Crystal record: HfZrPtTe6 (Cm)

HfZrPtTe6 was modelled from HfZrPtSe6 (Cm; itself made from PtSe2 by substitution) by replacing Se by Te.

Method
The geometry is from r2SCAN+rVV10 (our DFT code, 500 eV cutoff) under symmetry constraints. Single-point runs followed with the hybrid HSE06 (VASP) and r2SCAN+SOC (our DFT code). Values from rVV10 (our DFT code) follow a separate relaxation.

Computing times, on virtual CPUs of a shared AMD EPYC server
Method | k-points | One run
r2SCAN+rVV10 (our DFT code) | 9×9×4 | 3.2 min on 2 CPUs
r2SCAN+rVV10 (VASP) | 9×9×4 | not given
rVV10 (our DFT code) | 9×9×4 | 2.1 min on 2 CPUs
r2SCAN+SOC (our DFT code) | 9×9×4 | 4.8 min on 6 CPUs
TASK (VASP) | 9×9×4 | not given
HSE06 (VASP) | 5×5×2 | not given
One run is the wall time to compute the 9-atom cell from scratch, at fixed geometry with those k-points, plus any analysis of its bands, orbitals and charges, which differs between methods.

The density of states is a broadened average over interpolated bands, and can be 20% or more from the value at the Fermi level itself.

Structure
data_HfZrPtTe6
_symmetry_space_group_name_H-M 'Cm'
_symmetry_Int_Tables_number 8
_cell_length_a 15.374
_cell_length_b 3.986
_cell_length_c 9.166
_cell_angle_alpha 90
_cell_angle_beta 108.07
_cell_angle_gamma 90
loop_
_atom_site_label
_atom_site_fract_x
_atom_site_fract_y
_atom_site_fract_z
Te1 0.1754 0 0.1263
Te2 0.8041 0 0.8793
Te3 0.5352 0 0.8033
Te4 0.1342 0 0.5464
Te5 0.863 0 0.4579
Te6 0.4776 0 0.1667
Zr1 0.346 0 0.6906
Hf1 0.6721 0 0.3544
Pt1 0.9923 0 0.975

Properties
Band gap (eV): r2SCAN+rVV10 gives 0.18, HSE06 gives 0.42, rVV10 gives 0.03, r2SCAN+SOC gives 0.00
Formation energy (eV/atom): r2SCAN+rVV10 gives −0.759, rVV10 gives −0.593
Volume per atom (Å³): r2SCAN+rVV10 gives 29.67, rVV10 gives 30.37
Density of states at E_F (states/eV per atom): r2SCAN+SOC gives 0.18